Relaxed structures: Zn2InAl3O8

In Zn2InAl3O8, every Zn atom was replaced by Mg or Cd. Each began in the structure of Zn2InAl3O8, and the atoms and the lattice relaxed within its symmetry.

Zn2InAl3O8 (R-3m), relaxed in r2SCAN (our DFT code):
{"group": "R-3m", "cell": {"a": 5.785, "c": 14.816}, "sites": [["Al", "9e", 0, 0.5, 0], ["In", "3b", 0, 0, 0.5], ["O", "6c", 0, 0, 0.2624], ["O", "18h", 0.0239, 0.5119, 0.2641], ["Zn", "6c", 0, 0, 0.1244]]}

Zn2InAl3O8 (R-3m), relaxed in LDA (SIESTA):
{"group": "R-3m", "cell": {"a": 5.748, "c": 14.709}, "sites": [["Al", "9e", 0, 0.5, 0], ["In", "3b", 0, 0, 0.5], ["O", "6c", 0, 0, 0.2622], ["O", "18h", 0.022, 0.511, 0.2644], ["Zn", "6c", 0, 0, 0.1248]]}

Mg2InAl3O8 (R-3m), relaxed in r2SCAN (our DFT code) (doubtful: two programs disagree under PBEsol):
{"group": "R-3m", "cell": {"a": 5.8, "c": 14.821}, "sites": [["Al", "9e", 0, 0.5, 0], ["In", "3b", 0, 0, 0.5], ["Mg", "6c", 0, 0, 0.1225], ["O", "6c", 0, 0, 0.2614], ["O", "18h", 0.0236, 0.5118, 0.264]]}

Cd2InAl3O8 (R-3m), relaxed in r2SCAN (our DFT code):
{"group": "R-3m", "cell": {"a": 5.938, "c": 15.444}, "sites": [["Al", "9e", 0, 0.5, 0], ["Cd", "6c", 0, 0, 0.129], ["In", "3b", 0, 0, 0.5], ["O", "6c", 0, 0, 0.2688], ["O", "18h", 0.0392, 0.5196, 0.2663]]}

Cd2InAl3O8 (R-3m), relaxed in LDA (SIESTA):
{"group": "R-3m", "cell": {"a": 5.906, "c": 15.328}, "sites": [["Al", "9e", 0, 0.5, 0], ["Cd", "6c", 0, 0, 0.1291], ["In", "3b", 0, 0, 0.5], ["O", "6c", 0, 0, 0.2687], ["O", "18h", 0.0378, 0.5189, 0.2665]]}

Cd2InAl3O8 (R-3m), held on the lattice of Zn2InAl3O8, relaxed in r2SCAN (our DFT code):
{"group": "R-3m", "cell": {"a": 5.784, "c": 14.816}, "sites": [["Al", "9e", 0, 0.5, 0], ["Cd", "6c", 0, 0, 0.1299], ["In", "3b", 0, 0, 0.5], ["O", "6c", 0, 0, 0.2688], ["O", "18h", 0.036, 0.518, 0.2665]]}

Cd2InAl3O8 (R-3m), held on the lattice of Zn2InAl3O8, relaxed in PBEsol (our DFT code):
{"group": "R-3m", "cell": {"a": 5.793, "c": 14.81}, "sites": [["Al", "9e", 0, 0.5, 0], ["Cd", "6c", 0, 0, 0.1301], ["In", "3b", 0, 0, 0.5], ["O", "6c", 0, 0, 0.2687], ["O", "18h", 0.035, 0.5175, 0.2663]]}
